RbNbTe3 (Cmc21)

RbNbTe3 was modelled from RbNbS3 (Cmc21) by replacing S by Te.

How was it computed?
The geometry is from PBEsol (ABINIT, 16 Ha cutoff) under symmetry constraints. Values from the machine-learned potential PET-OMat-S and r2SCAN (VASP) follow a separate relaxation.

Computing times, on virtual CPUs of a shared Intel Xeon server
Method | k-points | One run
PBEsol (ABINIT) | 6×6×6 | 5.9 min on 16 CPUs
r2SCAN-L (VASP) | 6×6×6 | not given
r2SCAN (VASP) | 6×6×6 | not given
HSE06 (our DFT code) | 3×3×3 | not given
PET-OMat-S | n/a | under 1 s on 1 CPU
One run is the wall time to compute the 10-atom cell from scratch, at fixed geometry with those k-points, plus any analysis of its bands, orbitals and charges, which differs between methods.

A machine-learned potential finds that this structure, once disturbed, distorts and gains at least 24 meV per atom.

What does the calculation predict?
Property | Method and value
Formation energy (eV/atom) | PBEsol gives −0.583, PET-OMat-S gives −0.606, r2SCAN gives −0.760
Volume per atom (Å³) | PBEsol gives 32.77, PET-OMat-S gives 35.50, r2SCAN gives 35.25

It has no band gap in PBEsol.

What is known of its stability?
At 0 K, PET-OMat-S finds a vibration that is very soft or unstable.

Where are the atoms?
The crystal is orthorhombic, Cmc21 (No. 36), with a = 7.877 Å, b = 13.169 Å, c = 6.319 Å. Its sites are Te 4a (0, 0.6715, 0.126), 8b (0.245, 0.4099, 0.061); Rb 4a (0, 0.1547, 0.082); Nb 4a (0, 0.4694, 0.329).